Relaxed structures: ScAl3C3

One point defect at a time was put into ScAl3C3: C vacancy (3-fold site); Sc vacancy; H interstitial. The perfect cell has 56 atoms. Its lattice was held, and the atoms relaxed.

ScAl3C3 (P63/mmc), relaxed in PBE:
{"group": "P6_3/mmc", "cell": {"a": 3.361, "c": 16.786}, "sites": [["Al", "2c", "1/3", "2/3", 0.25], ["Al", "4f", "1/3", "2/3", 0.629], ["C", "2d", "1/3", "2/3", 0.75], ["C", "4f", "1/3", "2/3", 0.0864], ["Sc", "2a", 0, 0, 0]]}

A neutral C vacancy (3-fold site) in ScAl3C3 (P63/mmc), 56-atom cell, relaxed in PBE:
55
Lattice="6.7218 0 0 -3.3609 5.8212 0 0 0 16.7857" pbc="T T T"
Sc 0.013 0.005 0.041
C 0.008 3.883 1.38
C 1.685 0.97 1.515
C 5.054 0.972 1.532
C 3.371 3.887 1.532
Al 3.361 1.937 2.113
Al 0.02 1.999 2.141
Al -1.618 4.835 2.141
Al 1.636 4.823 2.133
Al 1.693 0.975 4.011
Al 5.053 0.966 3.962
Al 3.365 3.889 3.961
C 0.011 1.942 4.189
C 3.375 1.946 4.177
C -1.672 4.855 4.189
C 1.692 4.855 4.173
Al 0.019 3.889 4.324
Al -0.083 1.932 6.197
Al 3.49 2.012 6.16
Al -1.727 4.779 6.196
Al 1.736 4.881 6.186
C 0.017 3.888 6.858
C 5.042 0.959 6.995
C 3.354 3.883 6.995
Sc 5.032 2.903 8.437
Sc 1.688 2.974 8.395
Sc 0.061 5.791 8.394
Sc 3.303 5.785 8.466
C 3.344 1.928 9.762
C 1.669 4.842 9.773
C -0.008 1.932 9.901
C -1.69 4.846 9.897
Al 1.716 0.987 10.548
Al 4.985 0.953 10.581
Al 3.321 3.838 10.581
Al 0.022 3.893 10.564
Al -0.003 1.931 12.455
Al -1.688 4.849 12.463
C 1.677 0.966 12.585
C 5.033 0.963 12.59
C -0.005 3.876 12.588
C 3.353 3.874 12.59
Al 3.352 1.933 12.797
Al 1.674 4.845 12.78
Al 1.627 0.938 14.61
Al 5.09 0.989 14.631
Al -0.048 3.849 14.61
Al 3.403 3.909 14.631
C 3.358 1.936 15.241
C 1.677 4.847 15.253
C 0.002 1.936 15.383
C -1.681 4.852 15.38
Sc 1.671 2.911 16.731
Sc -0.002 5.809 16.73
Sc -1.664 2.917 16.783

A neutral Sc vacancy in ScAl3C3 (P63/mmc), 56-atom cell, relaxed in PBE:
{"group": "P-3m1", "cell": {"a": 6.722, "c": 16.786}, "sites": [["Al", "2d", "1/3", "2/3", 0.2316], ["Al", "2d", "1/3", "2/3", 0.6297], ["Al", "2d", "1/3", "2/3", 0.8702], ["Al", "6i", 0.1566, 0.3132, 0.1214], ["Al", "6i", 0.167, 0.334, 0.759], ["Al", "6i", 0.1681, 0.3362, 0.3679], ["C", "2d", "1/3", "2/3", 0.0869], ["C", "2d", "1/3", "2/3", 0.4158], ["C", "2d", "1/3", "2/3", 0.7485], ["C", "6i", 0.1662, 0.3324, 0.5853], ["C", "6i", 0.1669, 0.3339, 0.2468], ["C", "6i", 0.1729, 0.3458, 0.9098], ["Sc", "1b", 0, 0, 0.5], ["Sc", "3e", 0, 0.5, 0], ["Sc", "3f", 0, 0.5, 0.5]]}

A neutral H interstitial in ScAl3C3 (P63/mmc), 56-atom cell, relaxed in PBE:
57
Lattice="6.7218 0 0 -3.3609 5.8212 0 0 0 16.7857" pbc="T T T"
Sc 3.374 0.008 0.008
C 5.077 0.991 1.412
C 3.4 3.903 1.372
C 1.717 0.984 1.486
C 0.03 3.905 1.486
Al 0.08 1.986 2.144
Al 3.347 2.035 2.161
Al -1.686 4.848 2.161
Al 1.755 4.792 2.161
H 5.06 0.981 2.53
Al 1.718 0.986 4.092
Al 0.033 3.906 4.092
C 0.03 1.958 4.184
C 3.406 1.958 4.185
C -1.647 4.87 4.195
C 1.718 4.881 4.185
Al 3.398 3.902 4.378
Al 5.08 0.993 4.57
Al 0.11 2.004 6.227
Al 3.324 1.952 6.245
Al 1.672 4.813 6.245
Al -1.603 4.896 6.221
C 5.079 0.992 6.789
C 3.396 3.901 6.86
C 1.715 0.988 6.989
C 0.033 3.902 6.989
Sc 0.043 0.023 8.354
Sc 3.373 0.007 8.434
Sc -1.639 2.936 8.354
Sc 1.699 2.921 8.446
C 0.02 1.952 9.77
C -1.657 4.865 9.774
C 3.384 1.952 9.912
C 1.702 4.865 9.912
Al 5.112 1.011 10.544
Al 3.43 3.921 10.539
Al 1.654 0.959 10.559
Al -0.023 3.863 10.559
Al 3.386 1.952 12.401
Al 1.703 4.866 12.401
C 1.703 0.984 12.578
C 5.064 0.983 12.575
C 0.023 3.894 12.578
C 3.384 3.894 12.574
Al 0.019 1.951 12.749
Al -1.658 4.864 12.711
Al 1.755 1.007 14.606
Al 5.019 0.958 14.593
Al 0.069 3.927 14.606
Al 3.345 3.872 14.587
C 0.024 1.954 15.246
C -1.653 4.867 15.267
C 3.393 1.954 15.381
C 1.709 4.872 15.381
Sc 1.722 2.935 16.75
Sc -1.661 2.951 16.722
Sc -3.316 5.818 16.722
